Trigonal CdHg4S3Te2 from first principles

This crystal was built from CdZn4S3Te2 (R3m; itself made from ZnS by substitution) by replacing Zn by Hg.

How was it computed?
VASP relaxed the cell in PBE, with PBE PAW potentials (S, Cd, Te, Hg), a 500 eV cutoff, Gaussian smearing of 0.1 eV. A copy was also relaxed with the machine-learned potential PET-OMAD-S.

Computing times, on virtual CPUs of a shared server
Method | k-points | One run
PBE (VASP) | 7×7×7 | 2.9 min on 4 CPUs
PET-OMAD-S | n/a | under 1 s on 1 CPU
One run is the wall time to compute the 10-atom cell from scratch, at fixed geometry with those k-points, plus any analysis of its bands, orbitals and charges, which differs between methods.

The formation energy's elemental references include the S8 molecule.

Where are the atoms?
The crystal is trigonal (R3m). Its primitive cell in JSON:
{"lattice_angstrom": [[2.2075, 3.8234, 0.0], [-2.2075, 3.8234, 0.0], [0.0, -2.5489, 18.1455]], "species": ["S", "S", "S", "Hg", "Hg", "Hg", "Hg", "Cd", "Te", "Te"], "fractional": [[0.9144, 0.9144, 0.7431], [0.5192, 0.5192, 0.5577], [0.0508, 0.0508, 0.1523], [0.2619, 0.2619, 0.7856], [0.8665, 0.8665, 0.5996], [0.4719, 0.4719, 0.4158], [0.0033, 0.0033, 0.0098], [0.7306, 0.7306, 0.1919], [0.3147, 0.3147, 0.9442], [0.7833, 0.7833, 0.35]]}

Cd has 3 S at 2.65 and 1 Te at 2.87 Å.

What does the calculation predict?
Formation energy (eV/atom): PBE gives −0.186, PET-OMAD-S gives −0.203
Volume per atom (Å³): PBE gives 30.63, PET-OMAD-S gives 28.75

It has no band gap in PBE.

What is known of its stability?
At 0 K, PET-OMAD-S finds a vibration that is very soft or unstable.